Crystal record: MgSn2Pb2Se5 (Cm)

This crystal was modelled from MgPb4Se5 (C2/m; itself made from PbSe by substitution) by replacing 50% of the Pb by Sn in an ordered pattern.

The geometry is from HSE06 (VASP, 450 eV cutoff) under symmetry constraints. Values from r2SCAN (VASP) and the machine-learned potential SevenNet-l3i5 follow a separate relaxation.

Computing times, on virtual CPUs of a shared Intel Xeon server
Method | k-points | One run
HSE06 (VASP) | 3×3×3 | 6.4 min on 12 CPUs
r2SCAN (VASP) | 6×6×6 | 3.1 min on 6 CPUs
r2SCAN+rVV10 (VASP) | 6×6×6 | 7.5 min on 1 CPU
SCAN+rVV10 (VASP) | 6×6×6 | 5.2 min on 4 CPUs
r2SCANh (VASP) | 3×3×3 | 3 min on 16 CPUs
SevenNet-l3i5 | n/a | under 1 s on 1 CPU
One run is the wall time to compute the 10-atom cell from scratch, at fixed geometry with those k-points, plus any analysis of its bands, orbitals and charges, which differs between methods. Semilocal runs correct the energies, forces and stresses of HSE06 (VASP) for a coarse k-mesh, and a single run's time leaves them out.

Spin-orbit coupling is left out of the properties listed below, though the crystal holds Pb. The HSE06 k-mesh is coarse, which can put its gap about 0.1 eV off.

data_MgSn2Pb2Se5
_symmetry_space_group_name_H-M 'Cm'
_symmetry_Int_Tables_number 8
_cell_length_a 14.103
_cell_length_b 4.222
_cell_length_c 10.477
_cell_angle_alpha 90
_cell_angle_beta 119.87
_cell_angle_gamma 90
loop_
_atom_site_label
_atom_site_fract_x
_atom_site_fract_y
_atom_site_fract_z
Mg1 0.0013 0 0.4967
Se1 0.1851 0 0.7789
Se2 0.4138 0 0.5999
Se3 0.5843 0 0.4113
Se4 0.8084 0 0.2314
Se5 0.006 0 0.0076
Pb1 0.404 0 0.1048
Sn1 0.5971 0 0.8828
Pb2 0.7978 0 0.689
Sn2 0.2023 0 0.2977

Mg has 6 Se at 2.76 to 2.91 Å; Sn has 6 Se at 2.80 to 3.37 Å; Pb has 6 Se at 2.94 to 3.27 Å.

At 0 K, SevenNet-l3i5 finds no imaginary vibration in a supercell of 80 atoms.

Property | HSE06 | r2SCAN | SevenNet-l3i5
Band gap (eV) | 0.70 | 0.54 | n/a
Formation energy (eV/atom) | −0.658 | −0.699 | −0.623
Volume per atom (Å³) | 27.05 | 27.18 | 27.53
Bulk modulus (GPa) | n/a | n/a | 43
Harmonic-mean electron mass (m_e) | n/a | 0.224 | n/a
Harmonic-mean hole mass (m_e) | n/a | 0.18 | n/a

In HSE06 the gap is indirect. PBEsol in the program VASP disagrees on the band gap, giving 0.14 eV.